Crystal record: CrS2BiO8 (Aem2)

The starting structure is that of YSe2VO8 (Aem2), with V replaced by Cr, Y replaced by Bi, and Se replaced by S.

Method
VASP relaxed the atoms and the lattice in PBE+U, with PBE PAW potentials (O, S, Cr_pv, Bi), a 520 eV cutoff, Gaussian smearing of 0.05 eV, U = 3.7 eV on Cr d and 2×4×4 k-points along the computed cell's own vectors. r2SCAN was run once at that geometry, with no U, from the same starting spins. Its potential for Cr has the 3p shell in the core. The spins are collinear and spin–orbit coupling is left out, so no moment has an orbital part. An atom's moment is the part within a sphere round it, so the atoms' moments needn't add up to the cell's. In a test, such moments on V to Ni lay typically 0.2 to 0.4 μB from measured ordered moments. In a test, a search of spin orders like the one below ended with antiparallel spins for three in four known antiferromagnets, and with parallel ones for seven in eight ferromagnets.

Computing times, on virtual CPUs of a shared server
Method | k-points | Work | Runs | Total CPU time
PBE+U (VASP) | 2×4×4 | 1 cell of 24 atoms, relaxed | 4 | 63 min
r2SCAN (VASP) | 2×4×4 | 1 cell of 24 atoms, fixed geometry | 1 | 47 min
A total includes any relaxation, mostly from another method's geometry, and further runs for band edges, spin states, other properties or references, whose cells and meshes can differ.

The PBE+U formation energy is against the pure elements, each relaxed by the same method but with no U on Cr. It includes the fitted corrections of Wang et al. (2021) that the Materials Project uses: −0.687 eV for each O and −1.999 eV for each Cr. In a test on known compounds, such values lay typically 0.05 eV per atom from measured enthalpies, and over 0.18 in one case of ten. It doesn't show whether the crystal is stable against other compounds.

Results
Net spin moment of the 24-atom cell: PBE+U gives 2.00 μB, r2SCAN gives 2.00 μB
Formation energy: PBE+U gives −1.587 eV/atom
Volume: PBE+U gives 14.02 Å³ per atom

In PBE+U the state given has parallel spins, and a gap at the computed k-points. Its spins started with sizes of 4 μB on Cr. The crystal was first relaxed from a start with parallel spins, and one other pattern of signs was then tried at that geometry. The first state is the one given. The other had antiparallel spins that cancel, and lay 1 meV per atom of Cr above it. So small a difference leaves the true order open. The relaxation kept the symmetry of the atoms and their starting spins. Any distortions of under 0.02 Å were then averaged out.

Structure
The crystal is orthorhombic (Aem2). Its 24-atom cell in fractional coordinates:
a, b, c = 10.685, 5.662, 5.662 Å; α, β, γ = 79.23°, 90°, 90°
O 0.8269 0.8932 0.7463
O 0.1731 0.7463 0.8932
O 0.1731 0.3932 0.2463
O 0.8269 0.2463 0.3932
O 0 0.046 0.046
O 0 0.546 0.546
O 0.956 0.5659 0.0659
O 0.044 0.0659 0.5659
O 0.6406 0.0237 0.5237
O 0.3594 0.5237 0.0237
O 0.6527 0.5752 0.0752
O 0.3473 0.0752 0.5752
O 0.6094 0.175 0.0149
O 0.3906 0.0149 0.175
O 0.3906 0.675 0.5149
O 0.6094 0.5149 0.675
S 0.786 0.9805 0.4805
S 0.214 0.4805 0.9805
S 0.6882 0.3987 0.8987
S 0.3118 0.8987 0.3987
Cr 0 0.8647 0.8647
Cr 0 0.3647 0.3647
Bi 0.5 0.8334 0.8334
Bi 0.5 0.3334 0.3334

Spin moments in μB, in the same order of atoms:
PBE+U: −0.01 −0.01 −0.01 −0.01 −0.21 −0.21 −0.04 −0.04 −0.01 −0.01 0.00 0.00 0.00 0.00 0.00 0.00 0.00 0.00 0.00 0.00 1.29 1.29 0.00 0.00
r2SCAN: 0.00 0.00 0.00 0.00 −0.20 −0.20 0.02 0.02 0.00 0.00 0.00 0.00 0.00 0.00 0.00 0.00 0.00 0.00 0.00 0.00 1.18 1.18 0.00 0.00